Pb5S4Se (Immm)

The starting structure is that of PbS (Fm-3m), with 1/5 of the S replaced by Se in one ordered arrangement.

We optimised the atoms and lattice with plane-wave PBE in VASP, keeping the symmetry. We then ran the hybrid HSE06@PBE (GPAW) on the result. For comparison we relaxed it with the machine-learned potential PET-OMAD-S.

Computing times, on virtual CPUs of a shared server
Method | k-points | One run
PBE (VASP) | 6×6×6 | not given
r2SCAN (VASP) | 6×6×6 | not given
HSE06@PBE (GPAW) | 3×3×3 | 13 min on 4 CPUs
PET-OMAD-S | n/a | under 1 s on 1 CPU
One run is the wall time to compute the 10-atom cell from scratch, at fixed geometry with those k-points, plus any analysis of its bands, orbitals and charges, which differs between methods.

Spin-orbit coupling is left out of the properties listed below, though the crystal holds Pb. The formation energy's elemental references include the S8 molecule.

The crystal is orthorhombic (Immm). Its primitive cell in JSON:
{"lattice_angstrom": [[-4.2755, 0.0, 0.0], [0.0, 6.0564, 0.0], [2.1378, -3.0282, -10.6946]], "species": ["S", "S", "S", "S", "Se", "Pb", "Pb", "Pb", "Pb", "Pb"], "fractional": [[0.7982, 0.2982, 0.5963], [0.2018, 0.7018, 0.4037], [0.6003, 0.1003, 0.2007], [0.3997, 0.8997, 0.7993], [0.0, 0.5, 0.0], [0.8011, 0.8011, 0.6022], [0.1989, 0.1989, 0.3978], [0.6042, 0.6042, 0.2084], [0.0, 0.0, 0.0], [0.3958, 0.3958, 0.7916]]}

Method | Band gap (eV) | Formation energy (eV/atom) | Volume per atom (Å³) | Bulk modulus (GPa)
PBE | 0.47 | −0.545 | 27.69 | 52
HSE06@PBE | 0.81 | n/a | n/a | n/a
PET-OMAD-S | n/a | −0.542 | 26.27 | 52

In PBE the gap is direct; the valence edge is mainly S p and Pb s; the conduction edge is mainly Pb p.

The polar vibrations of monochalcogenides of Ge, Sn or Pb are sensitive to the pseudopotential, the basis and, with a narrow gap or none, the k-mesh. Under one functional, two programs can differ on them by tens of cm⁻¹, and even on whether the cell is stable, so a difference between methods needn't come from the functional. At 0 K, PBE finds no imaginary vibration at the zone centre.